Relaxed structures from a DFT study of Sb on S's site in CdS (F-43m)

They can include metastable forms and reference structures, such as a clean host or a free molecule. Learned potentials proposed many of the starting structures, and made any amorphous part.

A periodic cell (Cd27S26Sb, charge +4, net moment 1 μB), relaxed in DD-RSH-CAM:
54
Lattice="-8.8163 0 8.8163 0 8.8163 8.8163 -8.8163 8.8163 0" pbc="T T T"
Cd -3.14 5.993 3.187
Cd -5.665 8.501 3.239
Cd -9.036 12.057 3.609
S -4.395 4.255 4.45
S -7.376 7.235 4.505
S -10.27 10.175 4.469
Cd -5.697 5.914 5.802
Cd -3.026 8.741 5.794
Cd -8.777 8.785 5.99
Cd -11.692 11.654 5.95
Cd -5.857 11.719 5.979
Cd -8.78 14.706 5.986
S -10.327 7.321 7.358
S -4.387 7.287 7.397
S -13.202 10.188 7.371
S -7.339 10.266 7.389
S -10.288 13.205 7.371
S -7.436 4.135 7.526
Cd -0.309 8.545 8.467
Cd -13.958 12.111 8.606
Cd -3.11 11.643 8.717
Cd -8.801 6.079 8.811
Cd -5.875 8.809 8.824
Cd -8.829 11.728 8.834
Cd -5.924 14.625 8.847
Cd -11.709 8.791 8.89
Cd -11.616 14.764 8.878
Sb -8.157 2.637 9.314
S -9.966 4.034 10.123
S -13.227 7.276 10.293
S -7.331 7.348 10.308
S -10.291 10.269 10.312
S -4.419 10.257 10.297
S -7.369 13.186 10.293
S -13.076 13.372 10.433
S -10.203 16.237 10.356
Cd -8.839 8.802 11.742
Cd -5.924 11.716 11.71
Cd -8.801 14.641 11.738
Cd -5.867 5.982 11.798
Cd -2.981 8.823 11.751
Cd -11.7 11.722 11.795
S -10.251 7.274 13.24
S -7.35 10.243 13.191
S -13.274 10.298 13.205
S -10.311 13.267 13.224
S -13.203 16.198 13.257
S -16.035 13.312 13.354
Cd -8.914 11.668 14.471
Cd -5.903 8.824 14.648
Cd -11.79 14.696 14.691
S -10.392 10.279 16.026
S -13.227 13.249 16.182
S -16.1 16.181 16.198

A periodic cell (Cd27S26Sb, charge +3), relaxed in DD-RSH-CAM:
54
Lattice="-8.8163 0 8.8163 0 8.8163 8.8163 -8.8163 8.8163 0" pbc="T T T"
Cd -2.924 0.016 2.917
Cd -3.163 5.915 3.142
Cd -5.722 8.448 3.215
Cd -8.938 12.072 3.611
S -4.425 4.214 4.441
S -7.39 7.18 4.529
S -10.227 10.199 4.48
Cd -3.13 8.709 5.698
Cd -5.795 5.764 5.878
Cd -8.777 8.76 6.004
Cd -11.706 11.645 5.952
Cd -5.85 11.728 5.983
Cd -8.824 14.786 6.002
S -4.441 7.257 7.344
S -10.301 7.287 7.4
S -13.218 10.231 7.428
S -7.334 10.261 7.393
S -10.287 13.208 7.351
S -7.444 4.056 7.506
Cd -3.048 11.617 8.696
Cd -8.785 5.948 8.822
Cd -5.873 8.782 8.826
Cd -8.837 11.733 8.828
Cd -13.968 12.12 8.777
Cd -5.97 14.642 8.798
Cd -11.553 14.869 8.803
Cd -11.714 8.778 8.888
Sb -7.934 2.579 9.484
S -9.917 3.924 10.123
S -13.246 7.25 10.276
S -7.336 7.309 10.298
S -4.411 10.245 10.284
S -10.296 10.266 10.313
S -7.38 13.193 10.287
S -10.14 16.322 10.283
S -12.951 13.495 10.447
Cd -8.84 8.775 11.731
Cd -5.95 11.679 11.691
Cd -8.848 14.672 11.701
Cd -5.829 5.995 11.812
Cd -11.701 11.736 11.801
S -13.366 10.311 13.113
S -10.304 7.248 13.182
S -7.376 10.228 13.193
S -10.305 13.277 13.224
S -13.174 16.248 13.275
S -16.015 13.394 13.422
Cd -8.951 11.648 14.521
Cd -5.907 8.842 14.683
Cd -11.789 14.701 14.7
S -10.545 10.238 15.875
S -13.22 13.249 16.199
S -16.155 16.241 16.217
Cd -9.001 8.914 17.349

A periodic cell (Cd27S26Sb, charge +2, net moment 1 μB), relaxed in DD-RSH-CAM:
54
Lattice="-8.8163 0 8.8163 0 8.8163 8.8163 -8.8163 8.8163 0" pbc="T T T"
Cd -5.931 5.911 0.048
Cd -3.427 6.345 3.123
Cd -6.198 9.179 3.065
Cd -8.637 11.614 3.736
S -4.413 4.416 4.322
S -7.441 7.428 4.408
S -10.325 10.106 4.625
Cd -5.893 5.957 5.75
Cd -3.06 8.79 5.739
Cd -2.947 2.986 5.844
Cd -0.065 5.875 5.845
Cd -11.718 5.855 5.968
Cd -8.845 8.668 6.144
Cd -5.719 11.792 6.162
S -7.334 4.428 7.161
S -4.426 7.327 7.298
S -13.19 10.249 7.281
S -10.308 13.226 7.331
S -7.333 10.267 7.413
S -10.301 7.201 7.604
Cd -5.558 3.255 8.447
Cd -0.311 8.553 8.384
Cd -2.949 5.905 8.787
Cd -5.851 8.788 8.841
Cd -2.822 11.587 8.842
Cd -8.835 11.768 8.811
Cd -8.639 5.766 8.858
Cd -11.777 8.856 8.876
Sb -16.654 10.685 9.823
S -9.505 3.613 10.205
S -10.289 16.176 10.249
S -7.303 7.295 10.324
S -13.54 7.653 10.299
S -4.361 10.24 10.311
S -10.297 10.309 10.297
S -13.208 13.245 10.281
S -7.38 13.231 10.286
Cd -8.814 8.823 11.689
Cd -5.894 11.744 11.675
Cd -8.831 14.712 11.743
Cd -11.744 11.78 11.767
Cd -14.639 14.707 11.798
Cd -11.749 17.594 11.782
S -10.314 7.324 13.133
S -7.319 10.248 13.15
S -13.297 10.395 13.24
S -10.3 13.263 13.215
S -13.158 16.114 13.281
S -15.963 13.284 13.466
Cd -8.804 11.728 14.547
Cd -5.875 8.809 14.626
S -10.378 10.269 15.915
S -16.145 16.113 16.07
S -13.078 13.259 16.423

A periodic cell (Cd27S26Sb, charge +1, net moment 2 μB), relaxed in DD-RSH-CAM:
54
Lattice="-8.8163 0 8.8163 0 8.8163 8.8163 -8.8163 8.8163 0" pbc="T T T"
Cd -5.89 5.884 0.023
Cd -8.789 5.884 2.922
Cd -2.958 5.874 2.945
Cd -0.243 3.186 3.17
Cd -5.672 8.747 3.154
S -4.398 4.377 4.413
S -7.338 7.33 4.426
S -10.293 10.236 4.424
Cd -11.752 5.887 5.877
Cd -5.864 5.873 5.857
Cd -2.937 8.736 5.875
Cd -8.784 8.803 5.906
Cd -11.749 11.745 5.881
Cd -5.857 11.752 5.922
Cd -8.814 14.684 5.897
S -7.386 4.431 7.307
S -10.287 7.35 7.347
S -13.207 10.236 7.334
S -10.281 13.196 7.348
S -4.408 7.302 7.361
S -7.336 10.277 7.356
Cd -5.652 3.184 8.563
Cd -0.22 8.743 8.579
Cd -8.813 5.918 8.816
Cd -11.729 8.805 8.847
Cd -5.868 8.813 8.811
Cd -8.806 11.745 8.824
Cd -2.984 11.759 8.798
Cd -11.73 14.685 8.818
S -10.317 4.426 10.246
S -13.213 7.335 10.296
S -7.344 7.35 10.285
Sb -16.155 10.225 10.29
S -10.275 10.277 10.293
S -4.411 10.279 10.28
S -13.199 13.228 10.318
S -7.342 13.209 10.287
S -10.281 16.158 10.28
Cd -5.88 5.913 11.749
Cd -2.962 8.808 11.728
Cd -5.88 11.749 11.749
Cd -8.82 8.812 11.76
Cd -11.711 11.752 11.771
S -10.27 7.302 13.219
S -7.349 10.278 13.216
S -10.276 13.261 13.207
S -13.219 16.16 13.221
S -13.129 10.324 13.318
S -16.123 13.23 13.251
Cd -8.831 11.761 14.64
Cd -5.898 8.807 14.661
S -10.377 10.335 16.064
S -13.235 13.26 16.172
S -16.16 16.153 16.156

A periodic cell (Cd27S26Sb, charge -1), relaxed in DD-RSH-CAM:
54
Lattice="-8.8163 0 8.8163 0 8.8163 8.8163 -8.8163 8.8163 0" pbc="T T T"
Cd -5.878 2.941 2.942
Cd -2.939 5.884 2.949
Cd -0.084 3.013 3.046
Cd -8.82 5.88 2.952
Cd -11.754 8.817 2.97
Cd -5.83 8.755 2.981
S -4.413 4.411 4.415
S -7.36 7.308 4.445
S -10.338 10.271 4.481
Cd -8.815 2.939 5.895
Cd -2.945 2.971 5.898
Cd -5.877 5.895 5.878
Cd -14.695 8.821 5.897
Cd -8.821 8.806 5.878
S -7.345 4.443 7.305
S -4.404 7.349 7.347
S -13.178 10.272 7.313
S -10.28 7.325 7.356
S -7.347 10.273 7.352
S -10.285 13.236 7.365
Cd -11.734 2.934 8.826
Cd -5.794 3.023 8.752
Cd -14.686 5.879 8.812
Cd -8.81 5.853 8.823
Cd -2.935 5.903 8.827
Cd -11.761 8.806 8.812
Cd -5.877 8.814 8.822
Cd -0.062 8.758 8.779
Cd -8.817 11.754 8.815
S -10.323 4.443 10.294
S -13.186 7.299 10.276
S -7.349 7.337 10.292
Sb -16.171 10.331 10.291
S -10.287 10.277 10.284
S -4.405 10.274 10.297
S -7.349 13.217 10.289
S -13.177 13.272 10.303
S -10.322 16.129 10.321
Cd -8.822 8.817 11.756
Cd -11.769 11.753 11.756
Cd -14.701 14.682 11.767
S -10.293 7.351 13.233
S -7.346 10.276 13.228
S -10.287 13.206 13.23
S -13.232 16.15 13.24
S -13.2 10.286 13.252
S -16.162 13.269 13.286
Cd -8.825 5.903 14.709
Cd -11.762 8.838 14.694
Cd -14.696 11.752 14.684
Cd -11.754 14.685 14.698
S -10.312 10.282 16.136
S -16.153 16.129 16.145
S -13.22 13.202 16.169

A periodic cell (Cd27S26Sb, net moment 1 μB), relaxed in DD-RSH-CAM:
54
Lattice="-8.8163 0 8.8163 0 8.8163 8.8163 -8.8163 8.8163 0" pbc="T T T"
Cd -2.931 0.007 2.932
Cd -2.948 5.865 2.954
Cd -5.78 8.69 3.066
S -4.395 4.369 4.419
S -10.253 10.298 4.388
S -7.366 7.282 4.461
Cd -5.896 0.014 5.899
Cd -11.755 5.883 5.886
Cd -5.852 5.865 5.871
Cd -8.801 8.821 5.88
Cd -2.938 8.784 5.879
Cd -11.759 11.714 5.887
Cd -5.855 11.734 5.895
Cd -8.835 14.682 5.894
S -7.401 4.465 7.299
S -10.308 7.382 7.342
S -10.293 13.185 7.344
S -4.407 7.32 7.357
S -13.261 10.307 7.392
S -7.342 10.276 7.358
Cd -5.8 3.206 8.742
Cd -0.119 8.685 8.704
Cd -8.834 5.93 8.805
Cd -11.772 8.829 8.843
Cd -5.872 8.811 8.819
Cd -8.813 11.75 8.827
Cd -2.946 11.733 8.802
Cd -11.743 14.682 8.804
Cd -5.875 14.68 8.82
S -10.327 4.449 10.24
S -13.192 7.293 10.282
S -7.344 7.345 10.295
Sb -16.162 10.25 10.284
S -10.284 10.278 10.299
S -4.408 10.275 10.29
S -7.348 13.211 10.294
S -13.171 13.28 10.349
S -10.329 16.104 10.31
Cd -5.856 5.933 11.784
Cd -8.821 8.812 11.766
Cd -11.751 11.737 11.783
Cd -5.883 11.749 11.756
Cd -8.823 14.68 11.765
Cd -8.907 3.196 11.867
S -10.283 7.314 13.225
S -7.351 10.278 13.229
S -10.296 13.217 13.24
S -13.183 10.27 13.274
S -16.104 13.275 13.286
S -13.206 16.2 13.256
Cd -8.837 11.738 14.694
S -10.331 10.272 16.123
S -16.146 16.102 16.128
S -13.215 13.217 16.165

A periodic cell (Cd27S26Sb, charge +1), relaxed in DD-RSH-CAM:
54
Lattice="-8.8163 0 8.8163 0 8.8163 8.8163 -8.8163 8.8163 0" pbc="T T T"
Cd -2.78 2.762 0.042
Cd -5.926 5.92 0.039
Cd -3.4 6.354 3.097
Cd -6.261 9.206 3.063
Cd -8.627 11.572 3.692
S -4.388 4.424 4.292
S -7.45 7.415 4.409
S -10.333 10.096 4.629
Cd -5.869 5.966 5.727
Cd -2.955 2.985 5.841
Cd -11.717 5.849 5.979
Cd -8.853 8.654 6.143
Cd -5.714 11.789 6.144
S -7.308 4.478 7.12
S -4.411 7.343 7.272
S -13.192 10.289 7.286
S -10.282 13.218 7.3
S -7.331 10.261 7.41
S -10.302 7.196 7.62
Cd -5.7 3.179 8.582
Cd -0.25 8.616 8.586
Cd -2.954 5.88 8.738
Cd -5.841 8.777 8.834
Cd -8.833 11.769 8.811
Cd -8.634 5.72 8.862
Cd -11.794 8.873 8.856
Sb -16.588 10.688 9.842
S -9.517 3.638 10.2
S -7.295 7.29 10.316
S -13.543 7.664 10.303
S -4.354 10.227 10.31
S -10.295 10.306 10.297
S -7.374 13.23 10.289
S -13.173 13.271 10.267
S -10.35 16.093 10.268
Cd -8.794 8.827 11.684
Cd -5.884 11.737 11.674
Cd -11.762 11.791 11.758
Cd -14.619 14.687 11.785
Cd -8.851 14.696 11.757
Cd -11.744 17.565 11.785
S -10.298 7.328 13.124
S -7.312 10.252 13.159
S -13.295 10.377 13.232
S -10.305 13.237 13.238
S -13.174 16.11 13.305
S -15.969 13.271 13.451
Cd -11.836 8.814 14.558
Cd -8.788 11.734 14.595
Cd -8.851 5.896 14.664
Cd -5.873 8.82 14.667
S -10.343 10.242 15.943
S -16.165 16.134 16.103
S -13.076 13.239 16.433

A periodic cell (Cd27S26Sb, charge +4, atomic moments summing to 0.5 μB), relaxed in r2SCAN:
54
Lattice="-8.8163 0 8.8163 0 8.8163 8.8163 -8.8163 8.8163 0" pbc="T T T"
Cd -5.85 5.829 0.076
Cd -5.859 2.968 2.922
Cd -8.784 5.821 2.977
Cd -3.048 6.081 3.191
Cd -5.535 8.588 3.265
Cd -9.125 11.989 3.617
S -4.337 4.367 4.416
S -7.369 7.393 4.382
S -10.378 10.154 4.537
Cd -5.785 5.981 5.776
Cd -2.954 8.639 5.818
Cd -11.751 5.92 5.875
Cd -8.777 8.799 5.986
Cd -11.767 11.724 5.985
Cd -5.843 11.716 5.999
Cd -8.717 14.627 5.957
S -7.334 4.537 7.181
S -10.314 7.345 7.369
S -4.351 7.324 7.399
S -13.25 10.225 7.384
S -7.331 10.273 7.393
S -10.271 13.217 7.375
Cd -5.626 3.261 8.457
Cd -9.187 16.893 8.591
Cd -8.704 6.041 8.719
Cd -5.869 8.816 8.823
Cd -11.684 8.869 8.849
Cd -3.132 11.741 8.809
Cd -8.783 11.773 8.833
Cd -11.826 14.555 8.872
Sb -8.519 2.251 9.341
S -9.93 4.09 10.136
S -13.158 7.336 10.288
S -7.323 7.355 10.295
S -10.249 10.309 10.291
S -4.415 10.268 10.303
S -7.335 13.225 10.312
S -13.305 13.136 10.35
S -10.439 16.01 10.431
Cd -5.881 5.926 11.744
Cd -8.775 8.868 11.706
Cd -11.703 11.743 11.735
Cd -3.048 8.812 11.797
S -7.308 10.288 13.184
S -10.335 13.244 13.223
S -10.121 7.328 13.269
S -13.103 10.32 13.339
S -16.041 13.206 13.291
S -13.266 16.137 13.258
Cd -8.723 11.858 14.468
Cd -5.884 8.853 14.645
S -13.197 13.263 16.173
S -16.06 16.136 16.189
S -10.015 10.374 16.329
